Relaxed structures: Sr6RhGa2

One point defect at a time was put into Sr6RhGa2: Ga vacancy; Sr vacancy (11-fold site); Sr vacancy (12-fold site). The perfect cell has 27 atoms. Its lattice was held, and the atoms relaxed.

Sr6RhGa2 (P31m), relaxed in r2SCAN:
{"group": "P31m", "cell": {"a": 8.926, "c": 4.454}, "sites": [["Ga", "2b", "1/3", "2/3", 0.5002], ["Rh", "1a", 0, 0, 0.9999], ["Sr", "3c", 0, 0.414, 0.9999], ["Sr", "3c", 0, 0.7587, 0.4999]]}

Sr6RhGa2 (P31m), relaxed in PBEsol:
{"group": "P31m", "cell": {"a": 8.819, "c": 4.377}, "sites": [["Ga", "2b", "1/3", "2/3", 0.5003], ["Rh", "1a", 0, 0, 0.9999], ["Sr", "3c", 0, 0.4111, 0.9999], ["Sr", "3c", 0, 0.7582, 0.4999]]}

A neutral Ga vacancy in Sr6RhGa2 (P31m), 27-atom cell, relaxed in r2SCAN:
{"group": "R3", "cell": {"a": 15.46, "c": 13.362}, "sites": [["Ga", "3a", 0, 0, 0.4895], ["Ga", "3a", 0, 0, 0.8381], ["Ga", "9b", 0.006, 0.339, 0.8351], ["Rh", "9b", 0.0041, 0.6683, 0.6667], ["Sr", "9b", 0.0761, 0.8265, 0.1717], ["Sr", "9b", 0.0793, 0.5854, 0.1614], ["Sr", "9b", 0.08, 0.8288, 0.834], ["Sr", "9b", 0.1873, 0.4582, 0.0084], ["Sr", "9b", 0.1898, 0.4632, 0.6611], ["Sr", "9b", 0.1903, 0.0568, 0.6635]]}

A neutral Ga vacancy in Sr6RhGa2 (P31m), 27-atom cell, relaxed in PBEsol:
{"group": "R3", "cell": {"a": 15.275, "c": 13.131}, "sites": [["Ga", "3a", 0, 0, 0.4907], ["Ga", "3a", 0, 0, 0.8375], ["Ga", "9b", 0.0053, 0.338, 0.835], ["Rh", "9b", 0.0042, 0.6676, 0.6667], ["Sr", "9b", 0.0762, 0.8268, 0.1717], ["Sr", "9b", 0.0793, 0.5853, 0.1618], ["Sr", "9b", 0.0802, 0.8291, 0.8335], ["Sr", "9b", 0.1885, 0.4576, 0.008], ["Sr", "9b", 0.1916, 0.4634, 0.6616], ["Sr", "9b", 0.1917, 0.0586, 0.6634]]}

A neutral Sr vacancy (11-fold site) in Sr6RhGa2 (P31m), 27-atom cell, relaxed in r2SCAN:
26
Lattice="4.4629 -7.73 -4.4539 -8.9258 0 -4.4539 4.4629 7.73 -4.4539" pbc="T T T"
Sr -2.118 0 -10.639
Sr -1.181 -3.438 -9.169
Sr -1.181 3.438 -9.169
Rh 0.511 0 -8.98
Rh 8.143 0 -8.918
Sr 3.646 0 -8.793
Ga -4.147 -2.885 -7.579
Ga -4.147 2.885 -7.579
Sr -3.134 -6.01 -7.102
Sr -3.134 6.01 -7.102
Sr -1.946 0 -6.954
Ga 0.049 -4.989 -6.596
Ga 0.049 4.989 -6.596
Sr 1.292 -1.917 -6.469
Sr 1.292 1.917 -6.469
Ga 4.649 -2.57 -5.703
Ga 4.649 2.57 -5.703
Sr -1.973 -3.185 -4.738
Sr -1.973 3.185 -4.738
Rh -0.167 0 -4.457
Sr 2.198 -4.901 -4.181
Sr 2.198 4.901 -4.181
Sr 3.392 0 -3.897
Sr -2.768 0 -2.695
Sr 0.53 -1.892 -2.08
Sr 0.53 1.892 -2.08

A neutral Sr vacancy (11-fold site) in Sr6RhGa2 (P31m), 27-atom cell, relaxed in PBEsol:
26
Lattice="4.4094 -7.6374 -4.377 -8.8189 0 -4.377 4.4094 7.6374 -4.377" pbc="T T T"
Sr -2.113 0 -10.469
Sr -1.189 -3.322 -8.992
Sr -1.189 3.322 -8.992
Rh 0.45 0 -8.808
Rh 8.087 0 -8.776
Sr 3.593 0 -8.628
Ga -4.127 -2.837 -7.422
Ga -4.127 2.837 -7.422
Sr -3.119 -5.935 -6.975
Sr -3.119 5.935 -6.975
Sr -2.015 0 -6.76
Ga 0.028 -4.956 -6.502
Ga 0.028 4.956 -6.502
Sr 1.216 -1.877 -6.367
Sr 1.216 1.877 -6.367
Ga 4.539 -2.558 -5.671
Ga 4.539 2.558 -5.671
Sr -1.915 -3.177 -4.582
Sr -1.915 3.177 -4.582
Rh -0.129 0 -4.36
Sr 2.208 -4.845 -4.153
Sr 2.208 4.845 -4.153
Sr 3.353 0 -3.95
Sr -2.634 0 -2.59
Sr 0.659 -1.861 -2.045
Sr 0.659 1.861 -2.045

A neutral Sr vacancy (12-fold site) in Sr6RhGa2 (P31m), 27-atom cell, relaxed in r2SCAN:
26
Lattice="4.4629 -7.73 -4.4539 -8.9258 0 -4.4539 4.4629 7.73 -4.4539" pbc="T T T"
Rh 0.372 0 -13.149
Sr -2.088 0 -11.162
Sr 1.099 -1.908 -10.989
Sr 1.099 1.908 -10.989
Sr 4.146 0 -9.162
Sr -1.975 -3.191 -8.92
Rh -0.237 0 -8.926
Sr -1.975 3.191 -8.92
Ga 4.474 -2.616 -6.831
Sr 1.124 -1.827 -6.811
Sr 1.124 1.827 -6.811
Ga 4.474 2.616 -6.831
Sr -2.175 0 -6.73
Ga -0.139 -4.934 -6.574
Ga -4.537 -2.545 -6.647
Ga -4.537 2.545 -6.647
Ga -0.139 4.934 -6.574
Rh 0.264 0 -4.621
Sr 2.615 -4.51 -4.496
Sr 3.62 0 -4.514
Sr 2.615 4.51 -4.496
Sr -1.902 -2.903 -4.321
Sr -5.23 0 -4.303
Sr -1.902 2.903 -4.321
Sr 0.98 -1.772 -2.206
Sr 0.98 1.772 -2.206

A neutral Sr vacancy (12-fold site) in Sr6RhGa2 (P31m), 27-atom cell, relaxed in PBEsol:
26
Lattice="4.4094 -7.6374 -4.377 -8.8189 0 -4.377 4.4094 7.6374 -4.377" pbc="T T T"
Sr -2.05 0 -11.011
Sr 1.094 -1.896 -10.775
Sr 1.094 1.896 -10.775
Sr 4.058 0 -8.982
Sr -1.953 -3.131 -8.771
Rh -0.251 0 -8.78
Sr -1.953 3.131 -8.771
Ga 4.416 -2.598 -6.778
Ga 4.416 2.598 -6.778
Sr 1.095 -1.814 -6.691
Sr 1.095 1.814 -6.691
Sr -2.168 0 -6.624
Ga -4.48 -2.51 -6.538
Ga -4.48 2.51 -6.538
Ga -0.156 -4.853 -6.369
Ga -0.156 4.853 -6.369
Rh 0.234 0 -4.542
Sr 3.58 0 -4.473
Sr 2.641 -4.488 -4.433
Sr 2.641 4.488 -4.433
Sr -1.909 -2.786 -4.207
Rh -8.413 0 -4.174
Sr -5.198 0 -4.219
Sr -1.909 2.786 -4.207
Sr 1.01 -1.757 -2.198
Sr 1.01 1.757 -2.198
